Relaxed structures: SrO

Biaxial strain was applied to SrO in the (001) plane. Positive strain is tensile. The atoms and the rest of the lattice relaxed, so that the only stress is the imposed one.

SrO (Fm-3m), +0.75% biaxial strain in the (001) plane, relaxed in PBEsol (Quantum ESPRESSO):
{"group": "I4/mmm", "cell": {"a": 3.65, "c": 5.103}, "sites": [["O", "2a", 0, 0, 0], ["Sr", "2b", 0, 0, 0.5]]}

SrO (Fm-3m), +0.75% biaxial strain in the (001) plane, relaxed in LDA (VASP):
{"group": "I4/mmm", "cell": {"a": 3.618, "c": 5.061}, "sites": [["O", "2a", 0, 0, 0], ["Sr", "2b", 0, 0, 0.5]]}

SrO (Fm-3m), +1.5% biaxial strain in the (001) plane, relaxed in PBEsol (Quantum ESPRESSO):
{"group": "I4/mmm", "cell": {"a": 3.677, "c": 5.084}, "sites": [["O", "2a", 0, 0, 0], ["Sr", "2b", 0, 0, 0.5]]}

SrO (Fm-3m), +1.5% biaxial strain in the (001) plane, relaxed in LDA (VASP):
{"group": "I4/mmm", "cell": {"a": 3.645, "c": 5.043}, "sites": [["O", "2a", 0, 0, 0], ["Sr", "2b", 0, 0, 0.5]]}

SrO (Fm-3m), +2.25% biaxial strain in the (001) plane, relaxed in PBEsol (Quantum ESPRESSO):
{"group": "I4/mmm", "cell": {"a": 3.704, "c": 5.065}, "sites": [["O", "2a", 0, 0, 0], ["Sr", "2b", 0, 0, 0.5]]}

SrO (Fm-3m), +2.25% biaxial strain in the (001) plane, relaxed in LDA (VASP):
{"group": "I4/mmm", "cell": {"a": 3.672, "c": 5.026}, "sites": [["O", "2a", 0, 0, 0], ["Sr", "2b", 0, 0, 0.5]]}

SrO (Fm-3m), +2.25% biaxial strain in the (001) plane, other dimensions held, relaxed in PBEsol (Quantum ESPRESSO):
{"group": "I4/mmm", "cell": {"a": 3.704, "c": 5.123}, "sites": [["O", "2a", 0, 0, 0], ["Sr", "2b", 0, 0, 0.5]]}

SrO (Fm-3m), +2.25% biaxial strain in the (001) plane, other dimensions held, relaxed in LDA (VASP):
{"group": "I4/mmm", "cell": {"a": 3.672, "c": 5.079}, "sites": [["O", "2a", 0, 0, 0], ["Sr", "2b", 0, 0, 0.5]]}
